Relaxed structures: SiCO4

One point defect at a time was put into SiCO4: O vacancy (site 2 of 6); O vacancy (site 3 of 6); Si vacancy (site 2 of 2). The perfect cell has 36 atoms. Its lattice was held, and the atoms relaxed.

A neutral O vacancy (site 2 of 6) in SiCO4 (P2), 36-atom cell, relaxed in PBEsol:
35
Lattice="4.3778 -4.9511 -0.0001 4.3778 4.9511 0.0001 -4.3778 -0.1724 7.9332" pbc="T T T"
C 2.041 -0.011 0.005
O 2.839 1.057 0.368
O 7.07 1.15 0.376
O 5.429 -0.321 1
O 1.162 -0.323 1.105
O 4.721 -2.477 1.401
O 4.764 2.501 1.597
Si 3.29 1.817 1.745
Si 3.256 -3.121 1.765
C 5.492 -1.441 1.895
C 1.117 -1.362 2.092
O 2.395 3.119 2.066
O 2.367 -1.862 2.389
O 3.421 -4.28 2.875
O 3.211 0.819 3.006
O 5.061 -1.047 3.129
Si 0.091 -0.254 3.713
Si 4.138 -0.049 3.999
O 0.812 0.888 4.676
O -0.74 -1.19 4.767
O 5.089 0.977 4.827
O 3.261 -0.96 4.994
O 2.542 1.667 5.793
O 2.517 -3.306 5.87
C 1.249 1.278 5.925
C 1.22 -3.648 6.063
Si -0.933 -1.978 6.174
Si 3.372 -1.971 6.247
O 0.505 2.362 6.426
O 0.515 -2.604 6.632
O 1.133 0.159 6.806
O -3.246 0.148 6.901
O -1.541 -1.234 7.519
O 2.846 -1.179 7.591
C 1.983 -0.137 7.916

A neutral O vacancy (site 3 of 6) in SiCO4 (P2), 36-atom cell, relaxed in PBEsol:
35
Lattice="4.3778 -4.9511 -0.0001 4.3778 4.9511 0.0001 -4.3778 -0.1724 7.9332" pbc="T T T"
C 1.999 -0.003 0.044
O 7.211 1.035 0.314
O 2.749 1.063 0.456
O 1.003 -0.432 1.031
O 5.498 -0.32 1.042
O 4.802 -2.514 1.369
Si 3.55 1.929 1.649
Si 3.338 -3.182 1.682
C 0.996 -1.58 1.874
C 5.581 -1.484 1.897
O 2.24 -2.06 2.03
O 2.497 3.12 2.065
O 3.489 0.908 2.923
O 3.314 -4.148 2.964
O 0.609 -1.209 3.143
O 5.102 -1.151 3.133
Si -0.202 -0.085 3.986
Si 4.252 -0.044 3.96
O 0.79 -3.981 4.819
O 0.743 0.986 4.777
O -1.083 -0.919 5.041
O 3.339 -0.94 4.955
O 2.527 1.682 5.839
O 2.549 -3.286 5.886
C 1.233 1.319 6.011
C 1.245 -3.629 6.051
Si 3.4 -1.946 6.212
Si -0.993 -1.951 6.272
O 0.512 -2.546 6.548
O 0.51 2.39 6.57
O -3.25 0.188 6.907
O 1.127 0.174 6.855
O 2.791 -1.259 7.56
O -1.561 -1.23 7.626
C 2.019 -0.18 7.911

A neutral Si vacancy (site 2 of 2) in SiCO4 (P2), 36-atom cell, spin-polarized, relaxed in PBEsol:
{"group": "C2", "cell": {"a": 9.902, "b": 8.756, "c": 9.261, "beta": 121.06}, "sites": [["C", "4c", 0.0097, 0.3811, 0.2304], ["C", "4c", 0.0208, 0.8895, 0.2494], ["C", "4c", 0.2464, 0.984, 0.9862], ["O", "4c", 0.0153, 0.3233, 0.3714], ["O", "4c", 0.0652, 0.5278, 0.2677], ["O", "4c", 0.0684, 0.8301, 0.4051], ["O", "4c", 0.0728, 0.0342, 0.2715], ["O", "4c", 0.0793, 0.8034, 0.1686], ["O", "4c", 0.0945, 0.3001, 0.1758], ["O", "4c", 0.1456, 0.627, 0.6353], ["O", "4c", 0.1477, 0.1438, 0.6175], ["O", "4c", 0.149, 0.8893, 0.8457], ["O", "4c", 0.1559, 0.3732, 0.8908], ["O", "4c", 0.161, 0.0656, 0.039], ["O", "4c", 0.1649, 0.5795, 0.0484], ["Si", "2b", 0, 0.7286, 0.5], ["Si", "4c", 0.1735, 0.6393, 0.2219], ["Si", "4c", 0.175, 0.1299, 0.2123]]}
